TiMoAl6 (C2/m)

The starting structure is that of NbAl3 (I4/mmm), with Nb replaced by equal parts of Ti and Mo in one ordered arrangement.

Method
We optimised the atoms and lattice with plane-wave PBE in GPAW, keeping the symmetry. For comparison we relaxed it with the machine-learned potential PET-OMat-S.

Computing times, on virtual CPUs of a shared server
Method | k-points | One run
PBE (GPAW) | 10×10×5 | 3 min on 8 CPUs
PET-OMat-S | n/a | under 1 s on 1 CPU
One run is the wall time to compute the 8-atom cell from scratch, at fixed geometry with those k-points, plus any analysis of its bands, orbitals and charges, which differs between methods.

The density of states is a broadened average over interpolated bands, and can be 20% or more from the value at the Fermi level itself.

Structure
data_TiMoAl6
_symmetry_space_group_name_H-M 'C2/m'
_symmetry_Int_Tables_number 12
_cell_length_a 9.307
_cell_length_b 3.802
_cell_length_c 7.67
_cell_angle_alpha 90
_cell_angle_beta 114.23
_cell_angle_gamma 90
loop_
_atom_site_label
_atom_site_fract_x
_atom_site_fract_y
_atom_site_fract_z
Al1 0.503 0 0.251
Al2 0.2518 0 0.375
Al3 0.7525 0 0.1264
Ti1 0 0 0.5
Mo1 0 0 0

Properties
Property | PBE | PET-OMat-S
Formation energy (eV/atom) | −0.364 | −0.361
Volume per atom (Å³) | 15.47 | 15.42
Bulk modulus (GPa) | n/a | 121
Density of states at E_F (states/eV per atom) | 0.26 | n/a
Highest phonon at Γ (cm⁻¹) | n/a | 365

It has no band gap in PBE, and the states at the Fermi level are mainly Mo d and Ti d. The force field EAM disagrees on the bulk modulus, giving 51 GPa.

Stability
At 0 K, PBE in the program VASP finds no imaginary vibration at the zone centre, though PET-OMat-S finds it unstable, with imaginary vibration in a supercell of 64 atoms (down to 52i cm⁻¹).